Crystal record: HfNb5C4 (C2/m)

The starting structure is a calculated one from the Alexandria database (agm006066564).

The geometry is from r2SCAN (our DFT code, 500 eV cutoff) under symmetry constraints. Single-point runs followed with the hybrid HSE06 (our DFT code). Values from PBEsol (our DFT code) and the machine-learned potential SevenNet-0 follow a separate relaxation.

Computing times, on virtual CPUs of a shared AMD EPYC server
Method | k-points | One run
r2SCAN (our DFT code) | 10×5×10 | 2.2 min on 1 CPU
r2SCAN (VASP) | 10×5×10 | not given
PBEsol (our DFT code) | 10×5×10 | 77 s on 1 CPU
r2SCAN+SOC (our DFT code) | 10×5×10 | 89 s on 4 CPUs
mBEEF (VASP) | 10×5×10 | not given
HSE06 (our DFT code) | 10×5×10 | 68 s on 12 CPUs
HSEsol (our DFT code) | 10×5×10 | 56 s on 12 CPUs
SevenNet-0 | n/a | under 1 s on 1 CPU
One run is the wall time to compute the 10-atom cell from scratch, at fixed geometry with those k-points, plus any analysis of its bands, orbitals and charges, which differs between methods.

The formation energy's elemental references include diamond-cubic C. HSE06 tends to make a metal's bands too wide and its moments too large, so a GGA is often nearer to measurement. The density of states is a broadened average over interpolated bands, and can be 20% or more from the value at the Fermi level itself.

Property | r2SCAN | HSE06 | PBEsol | SevenNet-0
Formation energy (eV/atom) | −0.697 | n/a | −0.634 | −0.606
Volume per atom (Å³) | 13.36 | n/a | 13.08 | 13.47
Bulk modulus (GPa) | n/a | n/a | 239 | 232
Density of states at E_F (states/eV per atom) | 0.37 | 0.29 | 0.41 | n/a
Shear modulus (GPa) | n/a | n/a | 120 | 85
Debye temperature from elasticity (K) | n/a | n/a | 521 | 444
Highest phonon at Γ (cm⁻¹) | n/a | n/a | 700 | 639

It has no band gap in r2SCAN, and the states at the Fermi level are mainly Nb d. It has none in HSE06 or HSEsol either.

At 0 K, PBEsol finds no imaginary vibration at the zone centre.

The crystal is monoclinic, C2/m (No. 12), with a = 13.792 Å, b = 3.157 Å, c = 6.335 Å, β = 104.3°. Its sites are C 4i (0.1693, 0, 0.088), 4i (0.5046, 0, 0.260); Nb 2c (0, 0, 1/2), 4i (0.6680, 0, 0.326), 4i (0.3348, 0, 0.154); Hf 2a (0, 0, 0).